TiRh8 (I4/mmm)

The starting structure is a calculated one from the Alexandria database (agm002191346).

Method
r2SCAN: meta-GGA DFT (our DFT code), gave the structure
HSE06: hybrid DFT (our DFT code), at the r2SCAN geometry
PBEsol: plane-wave DFT (our DFT code), relaxed for itself
PET-OMAD-S: machine-learned potential, relaxed for itself

Computing times, on virtual CPUs of a shared AMD EPYC server
Method | k-points | One run
r2SCAN (our DFT code) | 10×10×10 | 1.7 min on 1 CPU
r2SCAN (VASP) | 10×10×10 | not given
PBEsol (our DFT code) | 10×10×10 | 62 s on 1 CPU
r2SCAN+SOC (our DFT code) | 10×10×10 | 2.2 min on 2 CPUs
HSE06 (our DFT code) | 10×10×10 | 54 s on 16 CPUs
PET-OMAD-S | n/a | under 1 s on 1 CPU
One run is the wall time to compute the 9-atom cell from scratch, at fixed geometry with those k-points, plus any analysis of its bands, orbitals and charges, which differs between methods.

HSE06 tends to make a metal's bands too wide and its moments too large, so a GGA is often nearer to measurement. The density of states is a broadened average over interpolated bands, and can be 20% or more from the value at the Fermi level itself.

Properties
Formation energy (eV/atom): r2SCAN gives −0.277, PBEsol gives −0.254, PET-OMAD-S gives −0.252
Volume per atom (Å³): r2SCAN gives 13.85, PBEsol gives 13.63, PET-OMAD-S gives 13.59
Bulk modulus (GPa): PBEsol gives 277, PET-OMAD-S gives 259
Density of states at E_F (states/eV per atom): r2SCAN gives 1.17, HSE06 gives 0.69, PBEsol gives 1.27
Shear modulus (GPa): PBEsol gives 150, PET-OMAD-S gives 154
Debye temperature from elasticity (K): PBEsol gives 495, PET-OMAD-S gives 499
Highest phonon at Γ (cm⁻¹): PBEsol gives 248, PET-OMAD-S gives 254

It has no band gap in r2SCAN, and the states at the Fermi level are mainly Rh d. It has none in HSE06 either.

Stability
At 0 K, PBEsol finds no imaginary vibration at the zone centre.

Structure
data_TiRh8
_symmetry_space_group_name_H-M 'I4/mmm'
_symmetry_Int_Tables_number 139
_cell_length_a 8.094
_cell_length_b 8.094
_cell_length_c 3.807
_cell_angle_alpha 90
_cell_angle_beta 90
_cell_angle_gamma 90
loop_
_atom_site_label
_atom_site_fract_x
_atom_site_fract_y
_atom_site_fract_z
Ti1 0 0 0
Rh1 0.3356 0.3356 0
Rh2 0 0.332 0